Relaxed structures: Ti4VGe3

Films of Ti4VGe3 were cut with (100) or (101) faces. Each has the bulk's composition, and bare surfaces. Indices refer to the conventional cell of the ordered crystal (I4/mcm). The in-plane lattice was held at the bulk's, and all atoms relaxed.

The (100) surface of Ti4VGe3 (I4/mcm), 9.9 Å film, spin-polarized, relaxed in r2SCAN:
32
Lattice="9.9088 0 0 0 5.0043 0 0 0 22.3076" pbc="T T F"
Ti 4.136 0 6.574
Ti 5.773 2.502 6.574
Ge 1.641 0 7.134
Ge 8.268 2.502 7.134
Ti 7.241 0 7.791
Ti 2.668 2.502 7.791
V 0 1.251 8.64
V 0 3.753 8.64
Ge 4.954 1.251 8.692
Ge 4.954 3.753 8.692
Ti 2.776 0 9.532
Ti 7.133 2.502 9.532
Ge 8.329 0 10.184
Ge 1.579 2.502 10.184
Ti 5.721 0 10.913
Ti 4.188 2.502 10.913
Ti 0.767 0 11.395
Ti 9.142 2.502 11.395
Ge 3.375 0 12.124
Ge 6.534 2.502 12.124
Ti 7.73 0 12.776
Ti 2.179 2.502 12.776
Ge 0 1.251 13.616
Ge 0 3.753 13.616
V 4.954 1.251 13.668
V 4.954 3.753 13.668
Ti 2.287 0 14.516
Ti 7.622 2.502 14.516
Ge 6.595 0 15.174
Ge 3.313 2.502 15.174
Ti 9.091 0 15.733
Ti 0.818 2.502 15.733

The (100) surface of Ti4VGe3 (I4/mcm), 9.9 Å film, spin-polarized, relaxed in PBEsol:
32
Lattice="9.8508 0 0 0 4.9509 0 0 0 22.3076" pbc="T T F"
Ti 4.11 0 6.622
Ti 5.74 2.475 6.622
Ge 1.63 0 7.15
Ge 8.221 2.475 7.15
Ti 7.173 0 7.806
Ti 2.677 2.475 7.806
V 0 1.238 8.654
Ge 4.925 1.238 8.715
V 0 3.713 8.654
Ge 4.925 3.713 8.715
Ti 2.76 0 9.534
Ti 7.091 2.475 9.534
Ge 8.276 0 10.193
Ge 1.575 2.475 10.193
Ti 5.692 0 10.912
Ti 4.159 2.475 10.912
Ti 0.767 0 11.396
Ti 9.084 2.475 11.396
Ge 3.35 0 12.114
Ge 6.5 2.475 12.114
Ti 7.685 0 12.773
Ti 2.166 2.475 12.773
Ge 0 1.238 13.592
Ge 0 3.713 13.592
V 4.925 1.238 13.654
V 4.925 3.713 13.654
Ti 2.248 0 14.502
Ti 7.603 2.475 14.502
Ge 6.555 0 15.157
Ge 3.296 2.475 15.157
Ti 9.036 0 15.685
Ti 0.815 2.475 15.685
